Relaxed structures: Sr3Pb3N2Bi2

Hydrostatic pressure was applied to Sr3Pb3N2Bi2. The atoms and the lattice relaxed at each pressure.

Sr3Pb3N2Bi2 (P-3m1), relaxed in r2SCAN (VASP):
{"group": "P-3m1", "cell": {"a": 7.176, "c": 12.675}, "sites": [["Bi", "2d", "1/3", "2/3", 0.1078], ["Bi", "2d", "1/3", "2/3", 0.6457], ["N", "1a", 0, 0, 0], ["N", "1b", 0, 0, 0.5], ["N", "2c", 0, 0, 0.2601], ["Pb", "6i", 0.155, 0.31, 0.3742], ["Sr", "6i", 0.1578, 0.3157, 0.8748]]}

Sr3Pb3N2Bi2 (P-3m1), relaxed in PBEsol (Quantum ESPRESSO):
{"group": "P-3m1", "cell": {"a": 7.068, "c": 12.459}, "sites": [["Bi", "2d", "1/3", "2/3", 0.1118], ["Bi", "2d", "1/3", "2/3", 0.6338], ["N", "1a", 0, 0, 0], ["N", "1b", 0, 0, 0.5], ["N", "2c", 0, 0, 0.2568], ["Pb", "6i", 0.1582, 0.3164, 0.3751], ["Sr", "6i", 0.1579, 0.3159, 0.8734]]}

Sr3Pb3N2Bi2 (P-3m1), relaxed in mBEEF (VASP):
{"group": "P-3m1", "cell": {"a": 7.179, "c": 12.665}, "sites": [["Bi", "2d", "1/3", "2/3", 0.1081], ["Bi", "2d", "1/3", "2/3", 0.6363], ["N", "1a", 0, 0, 0], ["N", "1b", 0, 0, 0.5], ["N", "2c", 0, 0, 0.2594], ["Pb", "6i", 0.1544, 0.3087, 0.3744], ["Sr", "6i", 0.1576, 0.3152, 0.8742]]}

Sr3Pb3N2Bi2 (P-3m1), at 1 GPa, relaxed in r2SCAN (VASP):
{"group": "P-3m1", "cell": {"a": 7.109, "c": 12.566}, "sites": [["Bi", "2d", "1/3", "2/3", 0.1086], ["Bi", "2d", "1/3", "2/3", 0.6403], ["N", "1a", 0, 0, 0], ["N", "1b", 0, 0, 0.5], ["N", "2c", 0, 0, 0.2597], ["Pb", "6i", 0.1565, 0.313, 0.3745], ["Sr", "6i", 0.1586, 0.3171, 0.8742]]}

Sr3Pb3N2Bi2 (P-3m1), at 1 GPa, relaxed in PBEsol (Quantum ESPRESSO):
{"group": "P-3m1", "cell": {"a": 7.008, "c": 12.37}, "sites": [["Bi", "2d", "1/3", "2/3", 0.1126], ["Bi", "2d", "1/3", "2/3", 0.6328], ["N", "1a", 0, 0, 0], ["N", "1b", 0, 0, 0.5], ["N", "2c", 0, 0, 0.2568], ["Pb", "6i", 0.1596, 0.3192, 0.3754], ["Sr", "6i", 0.1587, 0.3174, 0.8732]]}

Sr3Pb3N2Bi2 (P-3m1), at 1 GPa, relaxed in mBEEF (VASP):
{"group": "P-3m1", "cell": {"a": 7.108, "c": 12.565}, "sites": [["Bi", "2d", "1/3", "2/3", 0.1091], ["Bi", "2d", "1/3", "2/3", 0.6348], ["N", "1a", 0, 0, 0], ["N", "1b", 0, 0, 0.5], ["N", "2c", 0, 0, 0.2595], ["Pb", "6i", 0.1561, 0.3122, 0.3747], ["Sr", "6i", 0.1584, 0.3167, 0.8738]]}

Sr3Pb3N2Bi2 (P-3m1), at 2 GPa, relaxed in r2SCAN (VASP):
{"group": "P-3m1", "cell": {"a": 7.049, "c": 12.477}, "sites": [["Bi", "2d", "1/3", "2/3", 0.1092], ["Bi", "2d", "1/3", "2/3", 0.6374], ["N", "1a", 0, 0, 0], ["N", "1b", 0, 0, 0.5], ["N", "2c", 0, 0, 0.2593], ["Pb", "6i", 0.1578, 0.3156, 0.3747], ["Sr", "6i", 0.1592, 0.3184, 0.8739]]}

Sr3Pb3N2Bi2 (P-3m1), at 2 GPa, relaxed in PBEsol (Quantum ESPRESSO):
{"group": "P-3m1", "cell": {"a": 6.955, "c": 12.29}, "sites": [["Bi", "2d", "1/3", "2/3", 0.1131], ["Bi", "2d", "1/3", "2/3", 0.6321], ["N", "1a", 0, 0, 0], ["N", "1b", 0, 0, 0.5], ["N", "2c", 0, 0, 0.2567], ["Pb", "6i", 0.1608, 0.3215, 0.3755], ["Sr", "6i", 0.1594, 0.3188, 0.873]]}

Sr3Pb3N2Bi2 (P-3m1), at 2 GPa, relaxed in mBEEF (VASP):
{"group": "P-3m1", "cell": {"a": 7.046, "c": 12.47}, "sites": [["Bi", "2d", "1/3", "2/3", 0.1104], ["Bi", "2d", "1/3", "2/3", 0.6333], ["N", "1a", 0, 0, 0], ["N", "1b", 0, 0, 0.5], ["N", "2c", 0, 0, 0.2594], ["Pb", "6i", 0.1576, 0.3152, 0.375], ["Sr", "6i", 0.159, 0.3181, 0.8734]]}

Sr3Pb3N2Bi2 (P-3m1), at 3 GPa, relaxed in r2SCAN (VASP):
{"group": "P-3m1", "cell": {"a": 6.998, "c": 12.4}, "sites": [["Bi", "2d", "1/3", "2/3", 0.1099], ["Bi", "2d", "1/3", "2/3", 0.6363], ["N", "1a", 0, 0, 0], ["N", "1b", 0, 0, 0.5], ["N", "2c", 0, 0, 0.2592], ["Pb", "6i", 0.1589, 0.3178, 0.3748], ["Sr", "6i", 0.1598, 0.3197, 0.8737]]}

Sr3Pb3N2Bi2 (P-3m1), at 3 GPa, relaxed in PBEsol (Quantum ESPRESSO):
{"group": "P-3m1", "cell": {"a": 6.908, "c": 12.217}, "sites": [["Bi", "2d", "1/3", "2/3", 0.1135], ["Bi", "2d", "1/3", "2/3", 0.6315], ["N", "1a", 0, 0, 0], ["N", "1b", 0, 0, 0.5], ["N", "2c", 0, 0, 0.2567], ["Pb", "6i", 0.1618, 0.3236, 0.3755], ["Sr", "6i", 0.16, 0.32, 0.8729]]}

Sr3Pb3N2Bi2 (P-3m1), at 3 GPa, relaxed in mBEEF (VASP):
{"group": "P-3m1", "cell": {"a": 6.992, "c": 12.384}, "sites": [["Bi", "2d", "1/3", "2/3", 0.1114], ["Bi", "2d", "1/3", "2/3", 0.6322], ["N", "1a", 0, 0, 0], ["N", "1b", 0, 0, 0.5], ["N", "2c", 0, 0, 0.2594], ["Pb", "6i", 0.1589, 0.3179, 0.3753], ["Sr", "6i", 0.1597, 0.3193, 0.8732]]}

Sr3Pb3N2Bi2 (P-3m1), at 4 GPa, relaxed in r2SCAN (VASP):
{"group": "P-3m1", "cell": {"a": 6.952, "c": 12.328}, "sites": [["Bi", "2d", "1/3", "2/3", 0.1106], ["Bi", "2d", "1/3", "2/3", 0.6353], ["N", "1a", 0, 0, 0], ["N", "1b", 0, 0, 0.5], ["N", "2c", 0, 0, 0.2591], ["Pb", "6i", 0.1599, 0.3198, 0.375], ["Sr", "6i", 0.1604, 0.3208, 0.8735]]}

Sr3Pb3N2Bi2 (P-3m1), at 4 GPa, relaxed in PBEsol (Quantum ESPRESSO):
{"group": "P-3m1", "cell": {"a": 6.865, "c": 12.15}, "sites": [["Bi", "2d", "1/3", "2/3", 0.1138], ["Bi", "2d", "1/3", "2/3", 0.6311], ["N", "1a", 0, 0, 0], ["N", "1b", 0, 0, 0.5], ["N", "2c", 0, 0, 0.2566], ["Pb", "6i", 0.1626, 0.3253, 0.3756], ["Sr", "6i", 0.1606, 0.3212, 0.8728]]}

Sr3Pb3N2Bi2 (P-3m1), at 4 GPa, relaxed in mBEEF (VASP):
{"group": "P-3m1", "cell": {"a": 6.943, "c": 12.307}, "sites": [["Bi", "2d", "1/3", "2/3", 0.112], ["Bi", "2d", "1/3", "2/3", 0.6313], ["N", "1a", 0, 0, 0], ["N", "1b", 0, 0, 0.5], ["N", "2c", 0, 0, 0.2593], ["Pb", "6i", 0.16, 0.3201, 0.3754], ["Sr", "6i", 0.1602, 0.3205, 0.873]]}
